Relaxed structures: VO2

In VO2, the spins of the V atoms were started parallel, alternating in sign from one plane of V to the next, or absent. The atoms, the lattice and the sizes of the moments relaxed in each state.

VO2 (I4/mmm), spins ferromagnetic, relaxed in PBEsol (Quantum ESPRESSO):
{"group": "I4/mmm", "cell": {"a": 9.802, "c": 5.777}, "sites": [["O", "8f", 0.25, 0.25, 0.25], ["O", "8i", 0, 0.2074, 0], ["V", "8h", 0.1775, 0.1775, 0]]}

VO2 (I4/mmm), spins alternating (001) planes, relaxed in PBEsol (Quantum ESPRESSO):
{"group": "I4/mmm", "cell": {"a": 9.8, "c": 5.78}, "sites": [["O", "8f", 0.25, 0.25, 0.25], ["O", "8i", 0, 0.2005, 0], ["V", "8h", 0.1777, 0.1777, 0]]}

VO2 (I4/mmm), no spin, relaxed in PBEsol (Quantum ESPRESSO):
{"group": "I4/mmm", "cell": {"a": 9.782, "c": 5.797}, "sites": [["O", "8f", 0.25, 0.25, 0.25], ["O", "8i", 0, 0.2001, 0], ["V", "8h", 0.178, 0.178, 0]]}
